Relaxed structures: AlBN2

The amount of Hg in AlBN2 was varied, by putting it in place of one Al atom in cells of 32 and 16 atoms. In each cell the atoms and the lattice relaxed.

Hg substituting for Al in AlBN2 (Pmc21), 12.5% Hg, spin-polarized, relaxed in PBEsol (Quantum ESPRESSO):
32
Lattice="0 4.6295 -5.1197 0 4.6224 5.1133 5.6032 4.626 -0.0032" pbc="T T T"
N 4.207 8.518 -4.452
Al 0 4.653 -3.479
N 2.824 6.496 -3.518
Hg 0 2.373 -1.801
Al 0 6.842 -1.652
Al 2.872 6.931 -1.671
N 2.793 4.193 -1.576
N 0 4.508 -1.569
N 2.81 8.819 -1.579
B 1.42 4.698 -0.762
B 4.184 9.324 -0.765
B 4.2 4.592 -0.723
N 1.481 6.268 -0.661
B 1.404 9.218 -0.726
N 4.122 10.894 -0.664
N 4.124 6.139 -0.514
N 1.415 3.908 0.62
N 4.188 8.534 0.617
B 1.396 6.939 0.721
N 1.396 8.515 0.664
B 4.207 11.565 0.717
B 1.41 2.323 0.796
B 4.193 6.949 0.793
N 0 6.389 1.301
N 0 1.922 1.577
Al 0 4.529 1.648
N 2.779 6.492 1.598
Al 2.797 4.587 1.657
Al 2.806 9.212 1.654
Al 2.731 6.927 3.445
N 0 4.148 3.562
N 1.479 6.136 4.603

Hg substituting for Al in AlBN2 (Pmc21), 25% Hg, spin-polarized, relaxed in PBEsol (Quantum ESPRESSO):
16
Lattice="-2.7925 -4.675 -0.0135 2.7925 -4.675 -0.0135 2.7925 0.0149 5.2292" pbc="T T T"
N -1.41 -5.423 0.648
N 1.41 -5.423 0.648
B 1.394 -7.01 0.751
B 1.399 -2.335 0.765
N 0 -2.908 1.362
N 0 -7.422 1.6
Al 0 -4.796 1.696
Al 2.793 -4.647 1.666
Hg 2.793 -6.899 3.319
Al 2.793 -2.435 3.545
N 0 -5.139 3.638
N 2.793 -4.793 3.633
B 1.38 -4.636 4.489
B 4.205 -4.636 4.489
N 1.405 -3.088 4.684
N 4.18 -3.088 4.684
